Relaxed structures: SnSi7

Biaxial strain was applied to SnSi7 in the (001) plane. Positive strain is tensile. The atoms and the rest of the lattice relaxed, so that the only stress is the imposed one.

SnSi7 (Amm2), relaxed in LAK (VASP):
{"group": "Amm2", "cell": {"a": 3.968, "b": 7.953, "c": 11.258}, "sites": [["Si", "2a", 0, 0, 0.2505], ["Si", "2b", 0.5, 0, 0.1252], ["Si", "2b", 0.5, 0, 0.6116], ["Si", "4d", 0, 0.2361, 0.3813], ["Si", "4e", 0.5, 0.2481, 0.4997], ["Sn", "2a", 0, 0, 0.7509]]}

SnSi7 (Amm2), -2% biaxial strain in the (001) plane, relaxed in r2SCAN (VASP):
{"group": "Amm2", "cell": {"a": 3.864, "b": 7.739, "c": 11.337}, "sites": [["Si", "2a", 0, 0, 0.2514], ["Si", "2b", 0.5, 0, 0.1265], ["Si", "2b", 0.5, 0, 0.6108], ["Si", "4d", 0, 0.2382, 0.381], ["Si", "4e", 0.5, 0.2491, 0.9998], ["Sn", "2a", 0, 0, 0.7496]]}

SnSi7 (Amm2), -2% biaxial strain in the (001) plane, relaxed in PBEsol (VASP):
{"group": "Amm2", "cell": {"a": 3.857, "b": 7.726, "c": 11.335}, "sites": [["Si", "2a", 0, 0, 0.2514], ["Si", "2b", 0.5, 0, 0.1266], ["Si", "2b", 0.5, 0, 0.6101], ["Si", "4d", 0, 0.2381, 0.3812], ["Si", "4e", 0.5, 0.2482, 0.9999], ["Sn", "2a", 0, 0, 0.7497]]}

SnSi7 (Amm2), -2% biaxial strain in the (001) plane, relaxed in LAK (VASP):
{"group": "Amm2", "cell": {"a": 3.889, "b": 7.794, "c": 11.411}, "sites": [["Si", "2a", 0, 0, 0.2518], ["Si", "2b", 0.5, 0, 0.1266], ["Si", "2b", 0.5, 0, 0.6098], ["Si", "4d", 0, 0.2375, 0.3814], ["Si", "4e", 0.5, 0.2496, 0.9998], ["Sn", "2a", 0, 0, 0.7494]]}

SnSi7 (Amm2), -1% biaxial strain in the (001) plane, relaxed in r2SCAN (VASP):
{"group": "Amm2", "cell": {"a": 3.904, "b": 7.818, "c": 11.254}, "sites": [["Si", "2a", 0, 0, 0.2511], ["Si", "2b", 0.5, 0, 0.1261], ["Si", "2b", 0.5, 0, 0.6113], ["Si", "4d", 0, 0.2379, 0.381], ["Si", "4e", 0.5, 0.2498, 0.9998], ["Sn", "2a", 0, 0, 0.75]]}

SnSi7 (Amm2), -1% biaxial strain in the (001) plane, relaxed in PBEsol (VASP):
{"group": "Amm2", "cell": {"a": 3.896, "b": 7.805, "c": 11.245}, "sites": [["Si", "2a", 0, 0, 0.2511], ["Si", "2b", 0.5, 0, 0.1262], ["Si", "2b", 0.5, 0, 0.6106], ["Si", "4d", 0, 0.2378, 0.3812], ["Si", "4e", 0.5, 0.2489, 0.9999], ["Sn", "2a", 0, 0, 0.7501]]}

SnSi7 (Amm2), -1% biaxial strain in the (001) plane, relaxed in LAK (VASP):
{"group": "Amm2", "cell": {"a": 3.929, "b": 7.874, "c": 11.334}, "sites": [["Si", "2a", 0, 0, 0.2509], ["Si", "2b", 0.5, 0, 0.1256], ["Si", "2b", 0.5, 0, 0.611], ["Si", "4d", 0, 0.2365, 0.3813], ["Si", "4e", 0.5, 0.2489, 0.4997], ["Sn", "2a", 0, 0, 0.7505]]}

SnSi7 (Amm2), +1% biaxial strain in the (001) plane, relaxed in r2SCAN (VASP):
{"group": "Amm2", "cell": {"a": 3.983, "b": 7.976, "c": 11.085}, "sites": [["Si", "2a", 0, 0, 0.2507], ["Si", "2b", 0.5, 0, 0.1256], ["Si", "2b", 0.5, 0, 0.6119], ["Si", "4d", 0, 0.2375, 0.3809], ["Si", "4e", 0.5, 0.2492, 0.4998], ["Sn", "2a", 0, 0, 0.7505]]}

SnSi7 (Amm2), +1% biaxial strain in the (001) plane, relaxed in PBEsol (VASP):
{"group": "Amm2", "cell": {"a": 3.975, "b": 7.963, "c": 11.055}, "sites": [["Si", "2a", 0, 0, 0.2506], ["Si", "2b", 0.5, 0, 0.1257], ["Si", "2b", 0.5, 0, 0.6116], ["Si", "4d", 0, 0.2375, 0.3811], ["Si", "4e", 0.5, 0.2498, 0.4998], ["Sn", "2a", 0, 0, 0.7505]]}

SnSi7 (Amm2), +1% biaxial strain in the (001) plane, relaxed in LAK (VASP):
{"group": "Amm2", "cell": {"a": 4.008, "b": 8.033, "c": 11.181}, "sites": [["Si", "2a", 0, 0, 0.2503], ["Si", "2b", 0.5, 0, 0.1249], ["Si", "2b", 0.5, 0, 0.612], ["Si", "4d", 0, 0.2359, 0.3812], ["Si", "4e", 0.5, 0.2475, 0.4997], ["Sn", "2a", 0, 0, 0.7512]]}

SnSi7 (Amm2), +2% biaxial strain in the (001) plane, relaxed in r2SCAN (VASP):
{"group": "Amm2", "cell": {"a": 4.022, "b": 8.055, "c": 11.0}, "sites": [["Si", "2a", 0, 0, 0.2506], ["Si", "2b", 0.5, 0, 0.1253], ["Si", "2b", 0.5, 0, 0.6121], ["Si", "4d", 0, 0.2374, 0.3809], ["Si", "4e", 0.5, 0.2488, 0.4997], ["Sn", "2a", 0, 0, 0.7506]]}

SnSi7 (Amm2), +2% biaxial strain in the (001) plane, relaxed in PBEsol (VASP):
{"group": "Amm2", "cell": {"a": 4.014, "b": 8.042, "c": 10.959}, "sites": [["Si", "2a", 0, 0, 0.2505], ["Si", "2b", 0.5, 0, 0.1254], ["Si", "2b", 0.5, 0, 0.6117], ["Si", "4d", 0, 0.2374, 0.3811], ["Si", "4e", 0.5, 0.2494, 0.4998], ["Sn", "2a", 0, 0, 0.7506]]}

SnSi7 (Amm2), +2% biaxial strain in the (001) plane, relaxed in LAK (VASP):
{"group": "Amm2", "cell": {"a": 4.048, "b": 8.112, "c": 11.105}, "sites": [["Si", "2a", 0, 0, 0.2501], ["Si", "2b", 0.5, 0, 0.1247], ["Si", "2b", 0.5, 0, 0.6123], ["Si", "4d", 0, 0.2357, 0.3811], ["Si", "4e", 0.5, 0.247, 0.4997], ["Sn", "2a", 0, 0, 0.7514]]}

SnSi7 (Amm2), +2% biaxial strain in the (001) plane, relaxed in LDA (CP2K):
{"group": "Amm2", "cell": {"a": 3.981, "b": 7.962, "c": 10.858}, "sites": [["Si", "2a", 0, 0, 0.2505], ["Si", "2b", 0.5, 0, 0.1254], ["Si", "2b", 0.5, 0, 0.6128], ["Si", "4d", 0, 0.2382, 0.3807], ["Si", "4e", 0.5, 0.2492, 0.4998], ["Sn", "2a", 0, 0, 0.7503]]}

SnSi7 (Amm2), +2% biaxial strain in the (001) plane, other dimensions held, relaxed in r2SCAN (VASP):
{"group": "Amm2", "cell": {"a": 4.022, "b": 8.055, "c": 11.173}, "sites": [["Si", "2a", 0, 0, 0.2509], ["Si", "2b", 0.5, 0, 0.1256], ["Si", "2b", 0.5, 0, 0.6122], ["Si", "4d", 0, 0.2377, 0.3808], ["Si", "4e", 0.5, 0.2487, 0.4997], ["Sn", "2a", 0, 0, 0.7503]]}

SnSi7 (Amm2), +2% biaxial strain in the (001) plane, other dimensions held, relaxed in PBEsol (VASP):
{"group": "Amm2", "cell": {"a": 4.014, "b": 8.042, "c": 11.151}, "sites": [["Si", "2a", 0, 0, 0.2508], ["Si", "2b", 0.5, 0, 0.1256], ["Si", "2b", 0.5, 0, 0.6119], ["Si", "4d", 0, 0.2377, 0.3809], ["Si", "4e", 0.5, 0.2493, 0.4998], ["Sn", "2a", 0, 0, 0.7503]]}

SnSi7 (Amm2), +2% biaxial strain in the (001) plane, other dimensions held, relaxed in LAK (VASP):
{"group": "Amm2", "cell": {"a": 4.048, "b": 8.112, "c": 11.257}, "sites": [["Si", "2a", 0, 0, 0.2509], ["Si", "2b", 0.5, 0, 0.1255], ["Si", "2b", 0.5, 0, 0.6118], ["Si", "4d", 0, 0.2366, 0.381], ["Si", "4e", 0.5, 0.2476, 0.4997], ["Sn", "2a", 0, 0, 0.7505]]}
